FeNi9Cu2 (P4/mmm)

This crystal was built from FePt9Cu2 (P4/mmm) by replacing Pt by Ni.

We optimised the atoms and lattice with plane-wave PBEsol in VASP, keeping the symmetry. We then ran r2SCAN (VASP) on the result. For comparison we relaxed it with the machine-learned potential PET-OMat-S.

Computing times, on virtual CPUs of a shared AMD EPYC server
Method | k-points | One run
PBEsol (VASP) | 8×8×3 | not given
r2SCAN (VASP) | 8×8×3 | not given
PET-OMat-S | n/a | under 1 s on 1 CPU
PBEsol+DMFT (w2dynamics) | 10×10×4 | 20 min on 16 CPUs
One run is the wall time to compute the 12-atom cell from scratch, at fixed geometry with those k-points, plus any analysis of its bands, orbitals and charges, which differs between methods. DMFT's k-points and times are for primitive cells, which can have fewer atoms, and one run covers its bands and all the iterations of its loop.

The density of states is a broadened average over interpolated bands, and can be 20% or more from the value at the Fermi level itself. The spins were started parallel, and another order may lie lower.

Property | PBEsol | PET-OMat-S | r2SCAN
Formation energy (eV/atom) | −0.009 | −0.011 | n/a
Spin moment per atom (μB) | 0.63 | n/a | 0.70
Volume per atom (Å³) | 10.58 | 10.97 | n/a
Bulk modulus (GPa) | n/a | 188 | n/a
Density of states within 0.4 eV of E_F (states/eV per atom) | 1.18 | n/a | 0.89

It has no band gap in PBEsol, and the states at the Fermi level are mainly Ni d. Dynamical mean-field theory (PBEsol+DMFT in w2dynamics; U = 6.6 eV and J = 0.82 eV on Fe d; U = 8.5 eV and J = 0.93 eV on Ni d) describes the paramagnet at 600 K. Such results depend on U and J. The paramagnet is a metal whose carriers scatter off the localised d electrons of Fe, so no mass enhancement is given. It has unscreened d moments of up to 2.4 μB.

At 0 K, PET-OMat-S finds no imaginary vibration in a supercell of 48 atoms.

Tetragonal, P4/mmm (No. 123), with a = 3.487 Å, c = 10.444 Å
Fe 1a (0, 0, 0)
Cu 2g (0, 0, 0.3336)
Ni 1c (1/2, 1/2, 0), 2e (0, 1/2, 1/2), 2h (1/2, 1/2, 0.3327), 4i (0, 1/2, 0.1648)